Relaxed structures: CaTiNbIr2

One point defect at a time was put into CaTiNbIr2: Ca vacancy; Nb vacancy. The perfect cell has 25 atoms. Its lattice was held, and the atoms relaxed.

CaTiNbIr2 (I-4m2), relaxed in r2SCAN+SOC:
{"group": "I-4m2", "cell": {"a": 4.353, "c": 10.553}, "sites": [["Ca", "2a", 0, 0, 0], ["Ir", "4e", 0, 0, 0.3786], ["Nb", "2c", 0, 0.5, 0.25], ["Ti", "2d", 0, 0.5, 0.75]]}

A neutral Ca vacancy in CaTiNbIr2 (I-4m2), 25-atom cell, relaxed in r2SCAN:
{"group": "I-4", "cell": {"a": 9.749, "c": 10.529}, "sites": [["Ca", "8g", 0.0964, 0.2947, 0.5], ["Ir", "4e", 0, 0, 0.3751], ["Ir", "8g", 0.1029, 0.3043, 0.8792], ["Ir", "8g", 0.1041, 0.3047, 0.1217], ["Nb", "2d", 0, 0.5, 0.75], ["Nb", "8g", 0.0994, 0.8007, 0.2439], ["Ti", "2c", 0, 0.5, 0.25], ["Ti", "8g", 0.1001, 0.7999, 0.7558]]}

A neutral Ca vacancy in CaTiNbIr2 (I-4m2), 25-atom cell, relaxed in PBEsol:
{"group": "I-4", "cell": {"a": 9.68, "c": 10.479}, "sites": [["Ca", "8g", 0.0967, 0.2949, 0.5], ["Ir", "4e", 0, 0, 0.3753], ["Ir", "8g", 0.1029, 0.3041, 0.8791], ["Ir", "8g", 0.1038, 0.3045, 0.1216], ["Nb", "2d", 0, 0.5, 0.75], ["Nb", "8g", 0.0994, 0.8006, 0.2442], ["Ti", "2c", 0, 0.5, 0.25], ["Ti", "8g", 0.1, 0.7999, 0.7556]]}

A neutral Nb vacancy in CaTiNbIr2 (I-4m2), 25-atom cell, relaxed in r2SCAN:
{"group": "I-4", "cell": {"a": 9.749, "c": 10.529}, "sites": [["Ca", "2a", 0, 0, 0], ["Ca", "8g", 0.0995, 0.3077, 0.505], ["Ir", "4e", 0, 0, 0.3798], ["Ir", "8g", 0.1039, 0.2995, 0.1233], ["Ir", "8g", 0.1042, 0.2889, 0.8811], ["Nb", "8g", 0.0976, 0.8022, 0.248], ["Ti", "2c", 0, 0.5, 0.25], ["Ti", "8g", 0.0978, 0.7921, 0.7468]]}

A neutral Nb vacancy in CaTiNbIr2 (I-4m2), 25-atom cell, relaxed in PBEsol:
{"group": "I-4", "cell": {"a": 9.68, "c": 10.479}, "sites": [["Ca", "2a", 0, 0, 0], ["Ca", "8g", 0.0997, 0.3069, 0.5043], ["Ir", "4e", 0, 0, 0.3794], ["Ir", "8g", 0.1034, 0.2908, 0.8805], ["Ir", "8g", 0.1039, 0.2995, 0.123], ["Nb", "8g", 0.0979, 0.8021, 0.2476], ["Ti", "2c", 0, 0.5, 0.25], ["Ti", "8g", 0.0978, 0.7923, 0.747]]}

A neutral Nb vacancy in CaTiNbIr2 (I-4m2), 25-atom cell, relaxed in r2SCAN+SOC:
{"group": "I-4", "cell": {"a": 9.734, "c": 10.553}, "sites": [["Ca", "2d", 0, 0.5, 0.75], ["Ca", "8g", 0.0994, 0.8075, 0.2553], ["Ir", "4f", 0, 0.5, 0.1301], ["Ir", "8g", 0.1039, 0.7896, 0.6311], ["Ir", "8g", 0.1039, 0.7998, 0.8722], ["Nb", "8g", 0.0977, 0.302, 0.9979], ["Ti", "2a", 0, 0, 0], ["Ti", "8g", 0.098, 0.2925, 0.4971]]}
